AlSc2InN4 (P4/mmm)

AlSc2InN4 was modelled from YSc2InN4 (P4/mmm; itself made from ScN by substitution) by replacing Y by Al.

VASP relaxed the cell in PBEsol, with PBE PAW potentials (N, Al, Sc_sv, In_d), a 520 eV cutoff, Gaussian smearing of 0.1 eV. That geometry also served for r2SCAN (VASP). A copy was also relaxed with the machine-learned potential SevenNet-0.

Computing times, on virtual CPUs of a shared server
Method | k-points | One run
PBEsol (VASP) | 8×8×8 | 2.8 min on 1 CPU
r2SCAN (VASP) | 8×8×8 | 4.8 min on 2 CPUs
SevenNet-0 | n/a | under 1 s on 1 CPU
One run is the wall time to compute the 8-atom cell from scratch, at fixed geometry with those k-points, plus any analysis of its bands, orbitals and charges, which differs between methods.

A machine-learned potential finds that this structure, once disturbed, distorts and gains at least 32 meV per atom.

data_AlSc2InN4
_symmetry_space_group_name_H-M 'P4/mmm'
_symmetry_Int_Tables_number 123
_cell_length_a 4.437
_cell_length_b 4.437
_cell_length_c 4.475
_cell_angle_alpha 90
_cell_angle_beta 90
_cell_angle_gamma 90
loop_
_atom_site_label
_atom_site_fract_x
_atom_site_fract_y
_atom_site_fract_z
N1 0 0.5 0.5
N2 0 0 0
N3 0.5 0.5 0
Sc1 0 0.5 0
Al1 0 0 0.5
In1 0.5 0.5 0.5

Sc has 6 N at 2.22 to 2.24 Å; Al has 6 N at 2.22 to 2.24 Å; In has 6 N at 2.22 to 2.24 Å.

Property | Method and value
Band gap (eV) | PBEsol gives 0.46, r2SCAN gives 0.93
Formation energy (eV/atom) | PBEsol gives −1.178, SevenNet-0 gives −1.105
Volume per atom (Å³) | PBEsol gives 11.01, SevenNet-0 gives 11.30
Bulk modulus (GPa) | PBEsol gives 209, SevenNet-0 gives 199
Shear modulus (GPa) | PBEsol gives 143, SevenNet-0 gives 113

In PBEsol the gap is indirect; the valence edge is mainly N p; the conduction edge is mainly Sc d.

At 0 K, SevenNet-0 finds it unstable, with imaginary vibration at the zone centre (down to 329i cm⁻¹).